Relaxed structures: GaAlAs2

The crystal structure of GaAlAs2 was changed from P-4m2 to R3m or I-42d. The composition was held, and the atoms and the lattice relaxed within each structure's symmetry.

GaAlAs2 (P-4m2), relaxed in r2SCAN (VASP):
{"group": "P-4m2", "cell": {"a": 4.013, "c": 5.667}, "sites": [["Al", "1c", 0.5, 0.5, 0.5], ["As", "2g", 0, 0.5, 0.2509], ["Ga", "1a", 0, 0, 0]]}

GaAlAs2 (P-4m2), relaxed in mBEEF (VASP):
{"group": "P-4m2", "cell": {"a": 4.012, "c": 5.65}, "sites": [["Al", "1c", 0.5, 0.5, 0.5], ["As", "2g", 0, 0.5, 0.2519], ["Ga", "1a", 0, 0, 0]]}

GaAlAs2 (P-4m2), relaxed in LDA (SIESTA):
{"group": "P-4m2", "cell": {"a": 3.992, "c": 5.637}, "sites": [["Al", "1c", 0.5, 0.5, 0.5], ["As", "2g", 0, 0.5, 0.2509], ["Ga", "1a", 0, 0, 0]]}

GaAlAs2 (I-42d), relaxed in r2SCAN (VASP):
{"group": "I-42d", "cell": {"a": 5.671, "c": 11.348}, "sites": [["Al", "4b", 0, 0, 0.5], ["As", "8d", 0.2496, 0.75, 0.625], ["Ga", "4a", 0, 0, 0]]}

GaAlAs2 (I-42d), relaxed in mBEEF (VASP):
{"group": "I-42d", "cell": {"a": 5.689, "c": 11.33}, "sites": [["Al", "4b", 0, 0, 0.5], ["As", "8d", 0.2485, 0.75, 0.625], ["Ga", "4a", 0, 0, 0]]}

GaAlAs2 (I-42d), relaxed in LDA (SIESTA):
{"group": "I-42d", "cell": {"a": 5.642, "c": 11.289}, "sites": [["Al", "4b", 0, 0, 0.5], ["As", "8d", 0.2496, 0.75, 0.625], ["Ga", "4a", 0, 0, 0]]}
